YOsH6 (R-3m)

YOsH6 was derived from ThOsH6 (R-3m) by replacing Th by Y.

Structure relaxed by r2SCAN in our DFT code. Relaxed separately: PBEsol (our DFT code), the machine-learned potential MACE-MPA-0 and SCAN+rVV10 (VASP).

Computing times, on virtual CPUs of a shared AMD EPYC server
Method | k-points | One run
r2SCAN (our DFT code) | 9×9×9 | 46 s on 1 CPU
r2SCAN (VASP) | 9×9×9 | not given
PBEsol (our DFT code) | 9×9×9 | 29 s on 1 CPU
r2SCAN (our DFT code, second run) | 9×9×9 | 30 s on 1 CPU
SCAN+rVV10 (VASP) | 9×9×9 | not given
r2SCAN+SOC (VASP) | 9×9×9 | not given
HSE06 (our DFT code) | 9×9×9 | 50 s on 6 CPUs
HISS (our DFT code) | 5×5×5 | 60 s on 1 CPU
MACE-MPA-0 | n/a | under 1 s on 1 CPU
One run is the wall time to compute the 8-atom cell from scratch, at fixed geometry with those k-points, plus any analysis of its bands, orbitals and charges, which differs between methods.

A machine-learned potential finds that this structure, once disturbed, distorts and gains at least 139 meV per atom. r2SCAN tends to overstate a metal's moments. SCAN+rVV10 is the meta-GGA SCAN with nonlocal correlation for dispersion forces. The density of states is a broadened average over interpolated bands, and can be 20% or more from the value at the Fermi level itself. The spins were started parallel, and another order may lie lower.

Formation energy (eV/atom): r2SCAN gives −0.231, PBEsol gives −0.214, MACE-MPA-0 gives −0.248, SCAN+rVV10 gives −0.247
Spin moment per atom (μB): r2SCAN gives 0.12, PBEsol gives 0.08, SCAN+rVV10 gives 0.12
Volume per atom (Å³): r2SCAN gives 8.53, PBEsol gives 8.03, MACE-MPA-0 gives 8.14, SCAN+rVV10 gives 8.32
Bulk modulus (GPa): PBEsol gives 81
Density of states at E_F (states/eV per atom): r2SCAN gives 0.07, PBEsol gives 0.34, SCAN+rVV10 gives 0.09
Shear modulus (GPa): PBEsol gives 20
Debye temperature from elasticity (K): PBEsol gives 274

It has no band gap in r2SCAN, and the states at the Fermi level are mainly Os d and H s. It has none in HSE06 either.

At 0 K, PBEsol finds it unstable, with imaginary vibration at the zone centre (down to 570i cm⁻¹).

The crystal is trigonal (R-3m). Its primitive cell in extended XYZ format, in Å:
8
Lattice="0 -3.7817 2.6357 -2.2826 -3.7817 -1.3178 2.2826 -3.7817 -1.3178" pbc="T T T"
H -1.245 -6.552 -0.719
H 1.245 -4.793 0.719
H 1.245 -6.552 -0.719
H -1.245 -4.793 0.719
H 0 -6.552 1.438
H 0 -4.793 -1.438
Os 0 -5.672 0
Y 0 0 0